Relaxed structures: Rb2In2PbSn

In Rb2In2PbSn, every In atom was replaced by Al or Ga. Each began in the structure of Rb2In2PbSn, and the atoms and the lattice relaxed within its symmetry.

Rb2In2PbSn (P4mm), relaxed in PBEsol (VASP):
{"group": "P4mm", "cell": {"a": 4.909, "c": 8.862}, "sites": [["In", "2c", 0, 0.5, 0.6653], ["Pb", "1a", 0, 0, 0.4536], ["Rb", "1a", 0, 0, 0.0004], ["Rb", "1b", 0.5, 0.5, 0.3213], ["Sn", "1b", 0.5, 0.5, 0.8664]]}

Rb2Al2PbSn (P4mm), relaxed in PBEsol (VASP):
{"group": "P4mm", "cell": {"a": 4.645, "c": 8.925}, "sites": [["Al", "2c", 0, 0.5, 0.6654], ["Pb", "1a", 0, 0, 0.4698], ["Rb", "1a", 0, 0, 0.0039], ["Rb", "1b", 0.5, 0.5, 0.3175], ["Sn", "1b", 0.5, 0.5, 0.8504]]}

Rb2Ga2PbSn (P4mm), relaxed in PBEsol (VASP):
{"group": "P4mm", "cell": {"a": 4.78, "c": 8.53}, "sites": [["Ga", "2c", 0, 0.5, 0.6656], ["Pb", "1a", 0, 0, 0.4714], ["Rb", "1a", 0, 0, 0.993], ["Rb", "1b", 0.5, 0.5, 0.3296], ["Sn", "1b", 0.5, 0.5, 0.847]]}

Rb2Al2PbSn (P4mm), held on the lattice of Rb2In2PbSn, relaxed in r2SCAN (VASP):
{"group": "P4mm", "cell": {"a": 4.961, "c": 8.96}, "sites": [["Al", "2c", 0, 0.5, 0.6648], ["Pb", "1a", 0, 0, 0.484], ["Rb", "1a", 0, 0, 0.9881], ["Rb", "1b", 0.5, 0.5, 0.3371], ["Sn", "1b", 0.5, 0.5, 0.8336]]}

Rb2Al2PbSn (P4mm), held on the lattice of Rb2In2PbSn, relaxed in PBEsol (VASP):
{"group": "P4mm", "cell": {"a": 4.909, "c": 8.862}, "sites": [["Al", "2c", 0, 0.5, 0.6651], ["Pb", "1a", 0, 0, 0.4812], ["Rb", "1a", 0, 0, 0.9867], ["Rb", "1b", 0.5, 0.5, 0.3371], ["Sn", "1b", 0.5, 0.5, 0.8371]]}
